Trigonal ScSbSe3 from first principles

ScSbSe3 was derived from BiSbSe3 (R3m; itself made from Sb2Te3 by substitution) by replacing Bi by Sc.

How was it computed?
We optimised the atoms and lattice with plane-wave PBE+D3(BJ) in VASP, keeping the symmetry. We then ran the hybrid HSE06 (VASP) and r2SCAN (VASP) on the result. For comparison we relaxed it with the machine-learned potential PET-OMAD-S+D3(BJ).

Computing times, on virtual CPUs of a shared server
Method | k-points | One run
PBE+D3(BJ) (VASP) | 8×8×8 | 74 s on 1 CPU
r2SCAN (VASP) | 8×8×8 | 4.9 min on 1 CPU
HSE06 (VASP) | 4×4×4 | 11 min on 2 CPUs
PET-OMAD-S+D3(BJ) | n/a | under 1 s on 1 CPU
One run is the wall time to compute the 5-atom cell from scratch, at fixed geometry with those k-points, plus any analysis of its bands, orbitals and charges, which differs between methods.

Where are the atoms?
Trigonal, R3m (No. 160, hexagonal axes), with a = 3.910 Å, c = 27.984 Å
Se 3a (0, 0, 0.2186), 3a (0, 0, 0.7885), 3a (0, 0, 0.9933)
Sb 3a (0, 0, 0.3991)
Sc 3a (0, 0, 0.6005)

Sc has 6 Se at 2.63 to 2.81 Å; Sb has 6 Se at 2.75 to 3.03 Å.

What does the calculation predict?
Property | Method and value
Band gap (eV) | PBE+D3(BJ) gives 0.72, HSE06 gives 1.10, r2SCAN gives 0.89
Formation energy (eV/atom) | PBE+D3(BJ) gives −0.973, PET-OMAD-S+D3(BJ) gives −0.950
Volume per atom (Å³) | PBE+D3(BJ) gives 24.70, PET-OMAD-S+D3(BJ) gives 23.32
Bulk modulus (GPa) | PBE+D3(BJ) gives 40, PET-OMAD-S+D3(BJ) gives 43
Harmonic-mean electron mass (m_e) | PBE+D3(BJ) gives 0.763, r2SCAN gives 0.746
Harmonic-mean hole mass (m_e) | r2SCAN gives 0.49
Shear modulus (GPa) | PBE+D3(BJ) gives 25, PET-OMAD-S+D3(BJ) gives 26

In PBE+D3(BJ) the gap is indirect; the valence edge is mainly Se p; the conduction edge is mainly Sc d and Sb p.

What is known of its stability?
At 0 K, PBE+D3(BJ) finds no imaginary vibration at the zone centre.